Relaxed structures: La6ZnIn5

Films of La6ZnIn5 were cut with (010) or (100) faces. Each has the bulk's composition, and bare surfaces. Indices refer to the conventional cell of the ordered crystal (Cmmm). On the cubic axes of the simpler crystal in which Zn and In aren't told apart, (010) is of the type {110} and (100) is of the type {110}. The in-plane lattice was held at the bulk's, and all atoms relaxed.

The (010) surface of La6ZnIn5 (Cmmm), 16.4 Å film, relaxed in PBEsol (Quantum ESPRESSO):
24
Lattice="7.7477 0 0 0 5.4621 0 0 0 26.7363" pbc="T T F"
La 1.892 0 6.409
La 5.856 0 6.409
In 0 2.731 6.725
In 3.874 2.731 6.756
Zn 0 0 8.978
In 3.874 0 8.981
La 1.88 2.731 9.476
La 5.868 2.731 9.476
La 1.917 0 11.715
La 5.831 0 11.715
In 0 2.731 12.28
In 3.874 2.731 12.275
In 0 0 14.456
In 3.874 0 14.461
La 1.917 2.731 15.021
La 5.831 2.731 15.021
La 1.88 0 17.261
La 5.868 0 17.261
Zn 0 2.731 17.759
In 3.874 2.731 17.756
In 0 0 20.012
In 3.874 0 19.981
La 1.892 2.731 20.328
La 5.856 2.731 20.328

The (100) surface of La6ZnIn5 (Cmmm), 8.2 Å film, relaxed in PBEsol (Quantum ESPRESSO):
36
Lattice="16.3957 0 0 0 7.7477 0 0 0 18.4657" pbc="T T F"
In 5.374 0 6.294
In 11.022 0 6.294
In 0 3.874 6.426
La 2.66 1.883 6.542
La 13.736 1.883 6.542
La 2.66 5.864 6.542
La 13.736 5.864 6.542
La 8.198 1.817 6.64
La 8.198 5.93 6.64
In 5.411 3.874 6.652
In 10.984 3.874 6.652
Zn 0 0 6.848
In 2.654 0 9.233
Zn 8.198 0 9.233
In 13.742 0 9.233
La 5.567 1.759 9.233
La 10.829 1.759 9.233
La 0 2.026 9.233
In 2.934 3.874 9.233
In 8.198 3.874 9.233
In 13.462 3.874 9.233
La 0 5.722 9.233
La 5.567 5.988 9.233
La 10.829 5.988 9.233
Zn 0 0 11.618
La 8.198 1.817 11.825
In 5.411 3.874 11.814
In 10.984 3.874 11.814
La 8.198 5.93 11.825
La 2.66 1.883 11.924
La 13.736 1.883 11.924
La 2.66 5.864 11.924
La 13.736 5.864 11.924
In 0 3.874 12.04
In 5.374 0 12.172
In 11.022 0 12.172
